Relaxed structures: Y4Rh2Au

Films of Y4Rh2Au with (10-11) faces were cut to different thicknesses. Each has the bulk's composition, and bare surfaces. Indices refer to the conventional cell of the ordered crystal (R-3m). The in-plane lattice was held at the bulk's, and all atoms relaxed.

Y4Rh2Au (R-3m), relaxed in PBEsol:
{"group": "R-3m", "cell": {"a": 4.83, "c": 23.583}, "sites": [["Au", "3a", 0, 0, 0], ["Rh", "6c", 0, 0, 0.251], ["Y", "6c", 0, 0, 0.1279], ["Y", "6c", 0, 0, 0.379]]}

The (10-11) surface of Y4Rh2Au (R-3m), 4.1 Å film, relaxed in r2SCAN:
7
Lattice="4.8757 0 0 -2.4378 8.0774 0 0 0 16.1214" pbc="T T F"
Y 0 0.467 6.422
Y 2.438 3.803 7.254
Rh 0 2.863 7.837
Au 2.438 0.739 8.061
Rh 2.438 6.692 8.285
Y 0 5.752 8.867
Y 0 1.011 9.7

The (10-11) surface of Y4Rh2Au (R-3m), 4.1 Å film, relaxed in PBEsol:
7
Lattice="4.8294 0 0 -2.4147 7.9839 0 0 0 16.1214" pbc="T T F"
Y 0 0.54 6.417
Y 2.415 3.791 7.23
Rh 0 2.83 7.883
Au 2.415 0.731 8.061
Rh 2.415 6.615 8.238
Y 0 5.654 8.891
Y 0 0.922 9.704

The (10-11) surface of Y4Rh2Au (R-3m), 8.2 Å film, relaxed in r2SCAN:
14
Lattice="4.8757 0 0 -2.4378 8.0774 0 0 0 20.2399" pbc="T T F"
Y 2.438 2.505 6.781
Y 2.438 7.359 6.831
Rh 0 1.766 8.08
Y 0 4.668 8.29
Au 0 8.064 8.325
Rh 2.438 5.207 8.608
Y 2.438 2.558 10.055
Y 2.438 7.737 10.185
Rh 2.438 5.088 11.632
Au 0 2.23 11.915
Y 0 5.627 11.95
Rh 2.438 0.451 12.159
Y 2.438 2.936 13.409
Y 2.438 7.79 13.459

The (10-11) surface of Y4Rh2Au (R-3m), 8.2 Å film, relaxed in PBEsol:
14
Lattice="4.8294 0 0 -2.4147 7.9839 0 0 0 20.2399" pbc="T T F"
Y 2.415 2.426 6.812
Y 2.415 7.232 6.861
Rh 0 1.701 8.108
Y 0 4.549 8.348
Au 0 7.897 8.366
Rh 2.415 5.171 8.656
Y 2.415 2.505 10.042
Y 2.415 7.67 10.198
Rh 2.415 5.005 11.584
Au 0 2.279 11.874
Y 0 5.627 11.892
Rh 2.415 0.491 12.132
Y 2.415 2.943 13.379
Y 2.415 7.75 13.427

The (10-11) surface of Y4Rh2Au (R-3m), 12.4 Å film, relaxed in r2SCAN:
21
Lattice="4.8757 0 0 -2.4378 8.0774 0 0 0 24.3583" pbc="T T F"
Y 0 0.97 6.512
Rh 2.438 6.44 7.31
Y 2.438 3.659 7.476
Au 2.438 0.801 8.049
Y 0 5.874 8.337
Rh 0 2.813 8.85
Y 2.438 7.853 9.705
Y 2.438 2.242 10.575
Rh 0 7.355 11.23
Y 0 4.502 11.47
Au 0 1.478 12.179
Y 2.438 6.532 12.888
Rh 2.438 3.679 13.129
Y 2.438 0.715 13.784
Y 0 3.181 14.653
Rh 0 0.143 15.508
Y 2.438 5.16 16.021
Au 2.438 2.156 16.31
Y 0 7.375 16.882
Rh 0 4.594 17.048
Y 0 1.987 17.847

The (10-11) surface of Y4Rh2Au (R-3m), 12.4 Å film, relaxed in PBEsol:
21
Lattice="4.8294 0 0 -2.4147 7.9839 0 0 0 24.3583" pbc="T T F"
Y 0 0.984 6.548
Rh 2.415 6.389 7.378
Y 2.415 3.618 7.495
Au 2.415 0.767 8.079
Y 0 5.778 8.417
Rh 0 2.759 8.874
Y 2.415 7.776 9.72
Y 2.415 2.229 10.578
Rh 0 7.281 11.242
Y 0 4.441 11.504
Au 0 1.461 12.179
Y 2.415 6.465 12.854
Rh 2.415 3.625 13.116
Y 2.415 0.694 13.78
Y 0 3.13 14.639
Rh 0 0.163 15.484
Y 2.415 5.129 15.941
Au 2.415 2.155 16.279
Y 0 7.288 16.863
Rh 0 4.517 16.98
Y 0 1.938 17.81
